Relaxed structures: Ti6NbMoC4

One point defect at a time was put into Ti6NbMoC4: Ti vacancy (site 1 of 2); Ti vacancy (site 2 of 2); Nb-on-Ti antisite (site 2 of 2). The perfect cell has 24 atoms. Its lattice was held, and the atoms relaxed.

Ti6NbMoC4 (R3m), relaxed in r2SCAN:
{"group": "R3m", "cell": {"a": 6.079, "c": 14.784}, "sites": [["C", "3a", 0, 0, 0.1249], ["C", "9b", 0.0032, 0.5016, 0.6241], ["Mo", "3a", 0, 0, 0.8799], ["Nb", "3a", 0, 0, 0.3717], ["Ti", "9b", 0.0082, 0.5041, 0.8749], ["Ti", "9b", 0.1708, 0.3416, 0.7088]]}

A neutral Ti vacancy (site 1 of 2) in Ti6NbMoC4 (R3m), 24-atom cell, relaxed in r2SCAN:
23
Lattice="3.0397 -5.2649 0 3.0397 5.2649 0 -3.0397 -1.755 9.8559" pbc="T T T"
Nb 2.967 -1.797 0.526
Ti 4.635 0.825 0.622
Ti 3.032 3.602 0.622
C -0.042 -0.024 1.865
Ti 3.081 -3.578 3.018
Ti 1.482 -0.808 3.018
Ti 4.609 -0.849 3.127
Mo 3.097 1.788 3.22
C 1.567 0.905 4.243
C 1.56 -4.343 4.309
C 0.058 -1.743 4.309
Nb 0.048 0.027 5.479
Ti 3.071 0.065 5.536
Ti 1.592 2.627 5.536
Ti 1.514 -2.636 5.585
C 0.008 -3.505 6.781
Ti 1.507 0.87 7.931
Ti 1.422 -4.404 8.058
Ti -0.063 -1.831 8.058
Mo 3.024 -1.764 8.135
C -0.053 -5.297 9.208
C -1.575 -2.662 9.208
C 1.491 -2.649 9.255

A neutral Ti vacancy (site 1 of 2) in Ti6NbMoC4 (R3m), 24-atom cell, relaxed in PBEsol:
23
Lattice="3.0156 -5.2232 0 3.0156 5.2232 0 -3.0156 -1.7411 9.7819" pbc="T T T"
Nb 2.951 -1.779 0.534
Ti 4.585 0.818 0.619
Ti 3.001 3.562 0.619
C -0.033 -0.019 1.84
Ti 3.055 -3.545 2.994
Ti 1.473 -0.805 2.994
Ti 4.571 -0.843 3.102
Mo 3.066 1.77 3.18
C 1.55 0.895 4.22
C 1.544 -4.311 4.272
C 0.054 -1.73 4.272
Nb 0.043 0.025 5.447
Ti 1.502 -2.615 5.537
Ti 3.046 0.06 5.494
Ti 1.575 2.608 5.494
C 0.008 -3.477 6.731
Ti 1.5 0.866 7.875
Ti 1.417 -4.368 7.996
Ti -0.059 -1.812 7.996
Mo 2.999 -1.75 8.068
C -0.044 -5.259 9.149
C -1.56 -2.632 9.149
C 1.483 -2.626 9.181

A neutral Ti vacancy (site 2 of 2) in Ti6NbMoC4 (R3m), 24-atom cell, relaxed in r2SCAN:
23
Lattice="3.0397 -5.2649 0 3.0397 5.2649 0 -3.0397 -1.755 9.8559" pbc="T T T"
Nb 3.04 -1.726 0.504
Ti 1.479 0.82 0.564
Ti 4.601 0.82 0.564
Ti 3.04 3.504 0.698
C 0 0.015 1.838
Ti 3.04 -3.541 3.063
Ti 1.473 -0.837 3.087
Ti 4.606 -0.837 3.087
Mo 3.04 1.776 3.179
C 1.518 -4.356 4.303
C 0 -1.765 4.343
C 1.522 0.909 4.303
Nb 0 0.011 5.466
Ti 3.04 0.035 5.515
Ti 1.453 -2.658 5.599
Ti 1.587 2.607 5.599
C 0 -3.555 6.744
Ti 1.438 -4.306 8.008
Ti 1.602 0.959 8.008
Mo 3.04 -1.823 8.135
C 0 -5.301 9.187
C -1.552 -2.641 9.233
C 1.552 -2.641 9.233

A neutral Ti vacancy (site 2 of 2) in Ti6NbMoC4 (R3m), 24-atom cell, relaxed in PBEsol:
23
Lattice="3.0156 -5.2232 0 3.0156 5.2232 0 -3.0156 -1.7411 9.7819" pbc="T T T"
Nb 3.016 -1.712 0.507
Ti 1.471 0.82 0.563
Ti 4.56 0.82 0.563
Ti 3.016 3.483 0.685
C 0 0.014 1.822
Ti 3.016 -3.512 3.044
Ti 1.464 -0.834 3.063
Ti 4.568 -0.834 3.063
Mo 3.016 1.755 3.15
C 1.506 -4.326 4.275
C 0 -1.756 4.303
C 1.51 0.897 4.275
Nb 0 0.002 5.44
Ti 3.016 0.03 5.475
Ti 1.447 -2.636 5.559
Ti 1.569 2.587 5.559
C 0 -3.518 6.704
Ti 1.432 -4.284 7.947
Ti 1.583 0.94 7.947
Mo 3.016 -1.794 8.062
C 0 -5.253 9.125
C -1.532 -2.612 9.152
C 1.532 -2.612 9.152

A neutral Nb-on-Ti antisite (site 2 of 2) in Ti6NbMoC4 (R3m), 24-atom cell, relaxed in r2SCAN:
24
Lattice="3.0397 -5.2649 0 3.0397 5.2649 0 -3.0397 -1.755 9.8559" pbc="T T T"
Nb 3.04 -1.759 0.588
Ti 1.484 0.857 0.635
Ti 4.596 0.857 0.635
Ti 3.04 3.548 0.626
C 0 -0.006 1.849
Ti 3.04 -3.557 3.078
Ti 1.485 -0.862 3.076
Ti 4.594 -0.862 3.076
Mo 3.04 1.751 3.14
C 1.501 -4.383 4.293
C 0 -1.773 4.288
C 1.538 0.882 4.293
Ti 1.485 -2.655 5.539
Nb 0 0.001 5.484
Ti 1.555 2.61 5.539
Ti 3.04 0.044 5.554
C 0 -3.524 6.765
Ti 1.482 -4.363 8.012
Nb 0 -1.744 7.993
Ti 1.558 0.902 8.012
Mo 3.04 -1.743 8.077
C 0 -5.272 9.236
C -1.543 -2.635 9.242
C 1.543 -2.635 9.242

A neutral Nb-on-Ti antisite (site 2 of 2) in Ti6NbMoC4 (R3m), 24-atom cell, relaxed in PBEsol:
24
Lattice="3.0156 -5.2232 0 3.0156 5.2232 0 -3.0156 -1.7411 9.7819" pbc="T T T"
Nb 3.016 -1.743 0.588
Ti 1.474 0.855 0.631
Ti 4.557 0.855 0.631
Ti 3.016 3.516 0.62
C 0 -0.007 1.835
Ti 3.016 -3.529 3.057
Ti 1.475 -0.859 3.054
Ti 4.556 -0.859 3.054
Mo 3.016 1.733 3.113
C 1.489 -4.352 4.261
C 0 -1.762 4.256
C 1.527 0.871 4.261
Ti 1.478 -2.635 5.495
Nb 0 -0.001 5.451
Ti 3.016 0.036 5.513
Ti 1.538 2.588 5.495
C 0 -3.494 6.713
Nb 0 -1.727 7.931
Ti 1.474 -4.327 7.952
Mo 3.016 -1.726 8.013
Ti 1.541 0.896 7.952
C 0 -5.229 9.166
C -1.53 -2.609 9.172
C 1.53 -2.609 9.172
